Relaxed structures: CoP3

One point defect at a time was put into CoP3: Co vacancy; P-on-Co antisite. The perfect cell has 32 atoms. Its lattice was held, and the atoms relaxed.

CoP3 (Im-3), relaxed in PBEsol (Quantum ESPRESSO):
{"group": "Im-3", "cell": {"a": 7.64}, "sites": [["Co", "8c", 0.25, 0.25, 0.25], ["P", "24g", 0, 0.3473, 0.1471]]}

A neutral Co vacancy in CoP3 (Im-3), 32-atom cell, relaxed in PBEsol (Quantum ESPRESSO):
{"group": "R-3", "cell": {"a": 10.805, "c": 13.234}, "sites": [["Co", "3a", 0, 0, 0], ["Co", "9d", 0, 0.5, 0.5], ["Co", "9e", 0, 0.5, 0], ["P", "18f", 0.0176, 0.1827, 0.0855], ["P", "18f", 0.0182, 0.183, 0.5801], ["P", "18f", 0.0516, 0.5992, 0.3485], ["P", "18f", 0.0537, 0.6005, 0.85]]}

A neutral P-on-Co antisite in CoP3 (Im-3), 32-atom cell, relaxed in PBEsol (Quantum ESPRESSO):
{"group": "R-3", "cell": {"a": 10.805, "c": 13.234}, "sites": [["Co", "3a", 0, 0, 0], ["Co", "9d", 0, 0.5, 0.5], ["Co", "9e", 0, 0.5, 0], ["P", "3b", 0, 0, 0.5], ["P", "18f", 0.0167, 0.1821, 0.0854], ["P", "18f", 0.0216, 0.1976, 0.5875], ["P", "18f", 0.0501, 0.5979, 0.3497], ["P", "18f", 0.0561, 0.6012, 0.8498]]}
